Relaxed structures: La2Ag3AuSi4

Hydrostatic pressure was applied to La2Ag3AuSi4. The atoms and the lattice relaxed at each pressure.

La2Ag3AuSi4 (C222), relaxed in BEEF-vdW (VASP):
{"group": "C222", "cell": {"a": 6.148, "b": 10.691, "c": 6.127}, "sites": [["Ag", "2a", 0, 0, 0], ["Ag", "2b", 0, 0.5, 0], ["Ag", "2c", 0, 0.5, 0.5], ["Au", "2d", 0, 0, 0.5], ["La", "4k", 0.25, 0.25, 0.7499], ["Si", "8l", 0.2492, 0.1408, 0.2525]]}

La2Ag3AuSi4 (C222), relaxed in r2SCAN+SOC (our DFT code):
{"group": "C222", "cell": {"a": 6.123, "b": 10.53, "c": 6.095}, "sites": [["Ag", "2a", 0, 0, 0], ["Ag", "2b", 0, 0.5, 0], ["Ag", "2c", 0, 0.5, 0.5], ["Au", "2d", 0, 0, 0.5], ["La", "4k", 0.25, 0.25, 0.7498], ["Si", "8l", 0.2485, 0.1386, 0.2534]]}

La2Ag3AuSi4 (C222), relaxed in HSE12 (our DFT code):
{"group": "C222", "cell": {"a": 6.101, "b": 10.588, "c": 6.075}, "sites": [["Ag", "2a", 0, 0, 0], ["Ag", "2b", 0, 0.5, 0], ["Ag", "2c", 0, 0.5, 0.5], ["Au", "2d", 0, 0, 0.5], ["La", "4k", 0.25, 0.25, 0.7499], ["Si", "8l", 0.2488, 0.1397, 0.2533]]}

La2Ag3AuSi4 (C222), relaxed in HSE06 (our DFT code):
{"group": "C222", "cell": {"a": 6.104, "b": 10.587, "c": 6.079}, "sites": [["Ag", "2a", 0, 0, 0], ["Ag", "2b", 0, 0.5, 0], ["Ag", "2c", 0, 0.5, 0.5], ["Au", "2d", 0, 0, 0.5], ["La", "4k", 0.25, 0.25, 0.7498], ["Si", "8l", 0.2488, 0.1395, 0.2532]]}

La2Ag3AuSi4 (C222), at 1.5 GPa, relaxed in r2SCAN (our DFT code):
{"group": "C222", "cell": {"a": 6.092, "b": 10.507, "c": 6.067}, "sites": [["Ag", "2a", 0, 0, 0], ["Ag", "2c", 0, 0.5, 0.5], ["Ag", "2d", 0, 0, 0.5], ["Au", "2b", 0, 0.5, 0], ["La", "4k", 0.25, 0.25, 0.75], ["Si", "8l", 0.249, 0.3612, 0.2472]]}

La2Ag3AuSi4 (C222), at 1.5 GPa, relaxed in PBEsol (our DFT code):
{"group": "C222", "cell": {"a": 6.018, "b": 10.419, "c": 5.998}, "sites": [["Ag", "2a", 0, 0, 0], ["Ag", "2c", 0, 0.5, 0.5], ["Ag", "2d", 0, 0, 0.5], ["Au", "2b", 0, 0.5, 0], ["La", "4k", 0.25, 0.25, 0.75], ["Si", "8l", 0.2493, 0.362, 0.2481]]}

La2Ag3AuSi4 (C222), at 1.5 GPa, relaxed in BEEF-vdW (VASP):
{"group": "C222", "cell": {"a": 6.114, "b": 10.642, "c": 6.093}, "sites": [["Ag", "2a", 0, 0, 0], ["Ag", "2b", 0, 0.5, 0], ["Ag", "2c", 0, 0.5, 0.5], ["Au", "2d", 0, 0, 0.5], ["La", "4k", 0.25, 0.25, 0.75], ["Si", "8l", 0.2493, 0.1408, 0.2523]]}

La2Ag3AuSi4 (C222), at 1.5 GPa, relaxed in r2SCAN+SOC (our DFT code):
{"group": "C222", "cell": {"a": 6.091, "b": 10.487, "c": 6.065}, "sites": [["Ag", "2a", 0, 0, 0], ["Ag", "2c", 0, 0.5, 0.5], ["Ag", "2d", 0, 0, 0.5], ["Au", "2b", 0, 0.5, 0], ["La", "4k", 0.25, 0.25, 0.75], ["Si", "8l", 0.2486, 0.3614, 0.2468]]}

La2Ag3AuSi4 (C222), at 1.5 GPa, relaxed in HSE12 (our DFT code):
{"group": "C222", "cell": {"a": 6.069, "b": 10.544, "c": 6.046}, "sites": [["Ag", "2a", 0, 0, 0], ["Ag", "2b", 0, 0.5, 0], ["Ag", "2c", 0, 0.5, 0.5], ["Au", "2d", 0, 0, 0.5], ["La", "4k", 0.25, 0.25, 0.75], ["Si", "8l", 0.2489, 0.1397, 0.2531]]}

La2Ag3AuSi4 (C222), at 3 GPa, relaxed in r2SCAN (our DFT code):
{"group": "C222", "cell": {"a": 6.062, "b": 10.467, "c": 6.039}, "sites": [["Ag", "2a", 0, 0, 0], ["Ag", "2b", 0, 0.5, 0], ["Ag", "2c", 0, 0.5, 0.5], ["Au", "2d", 0, 0, 0.5], ["La", "4k", 0.25, 0.25, 0.7501], ["Si", "8l", 0.2491, 0.1389, 0.2526]]}

La2Ag3AuSi4 (C222), at 3 GPa, relaxed in PBEsol (our DFT code):
{"group": "C222", "cell": {"a": 5.99, "b": 10.384, "c": 5.973}, "sites": [["Ag", "2a", 0, 0, 0], ["Ag", "2b", 0, 0.5, 0], ["Ag", "2c", 0, 0.5, 0.5], ["Au", "2d", 0, 0, 0.5], ["La", "4k", 0.25, 0.25, 0.75], ["Si", "8l", 0.2494, 0.1381, 0.2518]]}

La2Ag3AuSi4 (C222), at 3 GPa, relaxed in BEEF-vdW (VASP):
{"group": "C222", "cell": {"a": 6.081, "b": 10.597, "c": 6.062}, "sites": [["Ag", "2a", 0, 0, 0], ["Ag", "2b", 0, 0.5, 0], ["Ag", "2c", 0, 0.5, 0.5], ["Au", "2d", 0, 0, 0.5], ["La", "4k", 0.25, 0.25, 0.7501], ["Si", "8l", 0.2493, 0.1408, 0.2522]]}

La2Ag3AuSi4 (C222), at 3 GPa, relaxed in r2SCAN+SOC (our DFT code):
{"group": "C222", "cell": {"a": 6.062, "b": 10.449, "c": 6.037}, "sites": [["Ag", "2a", 0, 0, 0], ["Ag", "2b", 0, 0.5, 0], ["Ag", "2c", 0, 0.5, 0.5], ["Au", "2d", 0, 0, 0.5], ["La", "4k", 0.25, 0.25, 0.7501], ["Si", "8l", 0.2487, 0.1386, 0.2531]]}

La2Ag3AuSi4 (C222), at 3 GPa, relaxed in HSE12 (our DFT code):
{"group": "C222", "cell": {"a": 6.039, "b": 10.503, "c": 6.019}, "sites": [["Ag", "2a", 0, 0, 0], ["Ag", "2b", 0, 0.5, 0], ["Ag", "2c", 0, 0.5, 0.5], ["Au", "2d", 0, 0, 0.5], ["La", "4k", 0.25, 0.25, 0.7501], ["Si", "8l", 0.249, 0.1397, 0.253]]}

La2Ag3AuSi4 (C222), at 4.5 GPa, relaxed in r2SCAN (our DFT code):
{"group": "C222", "cell": {"a": 6.034, "b": 10.431, "c": 6.012}, "sites": [["Ag", "2a", 0, 0, 0], ["Ag", "2c", 0, 0.5, 0.5], ["Ag", "2d", 0, 0, 0.5], ["Au", "2b", 0, 0.5, 0], ["La", "4k", 0.25, 0.25, 0.7498], ["Si", "8l", 0.2491, 0.3611, 0.2475]]}

La2Ag3AuSi4 (C222), at 4.5 GPa, relaxed in PBEsol (our DFT code):
{"group": "C222", "cell": {"a": 5.963, "b": 10.352, "c": 5.948}, "sites": [["Ag", "2a", 0, 0, 0], ["Ag", "2b", 0, 0.5, 0], ["Ag", "2c", 0, 0.5, 0.5], ["Au", "2d", 0, 0, 0.5], ["La", "4k", 0.25, 0.25, 0.7501], ["Si", "8l", 0.2495, 0.1382, 0.2517]]}

La2Ag3AuSi4 (C222), at 4.5 GPa, relaxed in BEEF-vdW (VASP):
{"group": "C222", "cell": {"a": 6.051, "b": 10.555, "c": 6.033}, "sites": [["Ag", "2a", 0, 0, 0], ["Ag", "2b", 0, 0.5, 0], ["Ag", "2c", 0, 0.5, 0.5], ["Au", "2d", 0, 0, 0.5], ["La", "4k", 0.25, 0.25, 0.7502], ["Si", "8l", 0.2494, 0.1408, 0.252]]}

La2Ag3AuSi4 (C222), at 4.5 GPa, relaxed in r2SCAN+SOC (our DFT code):
{"group": "C222", "cell": {"a": 6.034, "b": 10.412, "c": 6.011}, "sites": [["Ag", "2a", 0, 0, 0], ["Ag", "2b", 0, 0.5, 0], ["Ag", "2c", 0, 0.5, 0.5], ["Au", "2d", 0, 0, 0.5], ["La", "4k", 0.25, 0.25, 0.7502], ["Si", "8l", 0.2488, 0.1387, 0.2529]]}

La2Ag3AuSi4 (C222), at 4.5 GPa, relaxed in HSE12 (our DFT code):
{"group": "C222", "cell": {"a": 6.011, "b": 10.465, "c": 5.993}, "sites": [["Ag", "2a", 0, 0, 0], ["Ag", "2b", 0, 0.5, 0], ["Ag", "2c", 0, 0.5, 0.5], ["Au", "2d", 0, 0, 0.5], ["La", "4k", 0.25, 0.25, 0.7502], ["Si", "8l", 0.249, 0.1397, 0.2528]]}

La2Ag3AuSi4 (C222), at 4.5 GPa, relaxed in HSE06 (our DFT code):
{"group": "C222", "cell": {"a": 6.014, "b": 10.464, "c": 5.995}, "sites": [["Ag", "2a", 0, 0, 0], ["Ag", "2b", 0, 0.5, 0], ["Ag", "2c", 0, 0.5, 0.5], ["Au", "2d", 0, 0, 0.5], ["La", "4k", 0.25, 0.25, 0.7502], ["Si", "8l", 0.2491, 0.1395, 0.2527]]}
